Relaxed structures: ScNi2

Biaxial strain was applied to ScNi2 in the (001) plane. Positive strain is tensile. The atoms and the rest of the lattice relaxed, so that the only stress is the imposed one.

ScNi2 (Fd-3m), -1% biaxial strain in the (001) plane, relaxed in PBEsol (VASP):
{"group": "I4_1/amd", "origin": 2, "cell": {"a": 4.769, "c": 6.888}, "sites": [["Ni", "8c", 0, 0, 0], ["Sc", "4b", 0, 0.25, 0.375]]}

ScNi2 (Fd-3m), -0.5% biaxial strain in the (001) plane, relaxed in PBEsol (VASP):
{"group": "I4_1/amd", "origin": 2, "cell": {"a": 4.793, "c": 6.85}, "sites": [["Ni", "8c", 0, 0, 0], ["Sc", "4b", 0, 0.25, 0.375]]}

ScNi2 (Fd-3m), +0.5% biaxial strain in the (001) plane, relaxed in PBEsol (VASP):
{"group": "I4_1/amd", "origin": 2, "cell": {"a": 4.842, "c": 6.775}, "sites": [["Ni", "8c", 0, 0, 0], ["Sc", "4b", 0, 0.25, 0.375]]}

ScNi2 (Fd-3m), +1% biaxial strain in the (001) plane, relaxed in PBEsol (VASP):
{"group": "I4_1/amd", "origin": 2, "cell": {"a": 4.866, "c": 6.737}, "sites": [["Ni", "8c", 0, 0, 0], ["Sc", "4b", 0, 0.25, 0.375]]}

ScNi2 (Fd-3m), +1% biaxial strain in the (001) plane, other dimensions held, relaxed in PBEsol (VASP):
{"group": "I4_1/amd", "origin": 2, "cell": {"a": 4.866, "c": 6.813}, "sites": [["Ni", "8c", 0, 0, 0], ["Sc", "4b", 0, 0.25, 0.375]]}
